Relaxed structures: NaLiAl2O4

In NaLiAl2O4, one Li atom in 4 was replaced by Mg or Zn. All runs used one cell of 32 atoms, in which the atoms and the lattice relaxed.

NaLiAl2O4 (Pc), relaxed in PBE (Quantum ESPRESSO):
{"group": "Pc", "cell": {"a": 5.095, "b": 6.84, "c": 5.426, "beta": 90.3}, "sites": [["Al", "2a", 0.0017, 0.3787, 0.5694], ["Al", "2a", 0.4982, 0.1258, 0.4416], ["Li", "2a", 0.4981, 0.3981, 0.8972], ["Na", "2a", 0.0188, 0.1371, 0.0678], ["O", "2a", 0.1038, 0.4261, 0.8768], ["O", "2a", 0.1552, 0.1636, 0.4694], ["O", "2a", 0.5717, 0.0884, 0.1219], ["O", "2a", 0.6514, 0.3476, 0.556]]}

Mg substituting for Li in NaLiAl2O4 (Pc), 1 in 4, relaxed in PBE (Quantum ESPRESSO):
32
Lattice="-0.0136 -5.4249 -5.1607 -0.0045 -5.4801 5.1637 -6.8201 -0.0389 5.1562" pbc="T T T"
Al -0.894 -5.773 -2.591
O -0.745 -7.59 -2.244
O -2.383 -5.115 -1.782
Al -2.595 -5.086 0.007
Na -0.912 -2.345 0.011
Na -5.919 -5.092 0.071
Na -0.922 -7.795 0.173
O -2.915 -8.861 0.543
O -3.937 -6.127 0.531
O -2.898 -3.397 0.583
O -1.127 -5.61 0.823
O -1.124 -0.203 0.819
Li -4.28 -6.033 2.55
Li -2.729 -8.752 2.562
Al -5.988 -8.549 2.561
Al -0.821 -5.811 2.561
Mg -2.577 -3.199 2.615
Al -5.947 -3.122 2.561
O -0.584 -7.551 2.925
O -6.203 -4.878 2.923
O -4.501 -7.895 3.376
O -2.305 -5.093 3.382
O -4.399 -2.504 3.369
Al -4.257 -7.827 5.16
Na -5.9 -5.09 5.231
Al -2.584 -5.111 5.188
Al -4.236 -2.377 5.19
O -3.931 -6.161 5.683
O -5.689 -8.421 5.981
O -5.713 -2.912 5.977
Li -4.248 -5.939 7.72
O -6.15 -4.884 8.067

Zn substituting for Li in NaLiAl2O4 (Pc), 1 in 4, relaxed in PBE (Quantum ESPRESSO):
32
Lattice="0.0101 -5.4321 -5.1395 0.0072 -5.4825 5.1374 -6.9012 -0.0144 5.1404" pbc="T T T"
Al -0.865 -5.748 -2.578
O -0.517 -7.464 -2.151
O -2.393 -5.151 -1.796
Al -2.603 -5.102 -0.013
Na -0.914 -2.351 0.041
Na -0.937 -7.819 0.129
Na -5.948 -5.093 0.101
O -2.954 -8.883 0.547
O -3.936 -6.139 0.544
O -2.93 -3.403 0.452
O -1.131 -5.609 0.799
O -1.143 -0.18 0.809
Li -4.117 -6.068 2.548
Al -0.852 -5.786 2.544
Al -6.059 -3.045 2.542
Li -2.742 -8.767 2.573
Al -6.002 -8.515 2.565
Zn -2.628 -3.183 2.593
O -0.614 -7.529 2.888
O -6.323 -4.765 2.939
O -4.481 -7.902 3.342
O -2.39 -5.231 3.373
O -4.586 -2.389 3.387
Al -4.291 -7.823 5.126
Na -5.958 -5.094 5.215
Al -2.617 -5.12 5.174
Al -4.291 -2.376 5.174
O -3.969 -6.162 5.665
O -5.743 -8.386 5.936
O -5.769 -2.915 5.956
Li -4.137 -6.054 7.687
O -6.305 -4.812 8.084
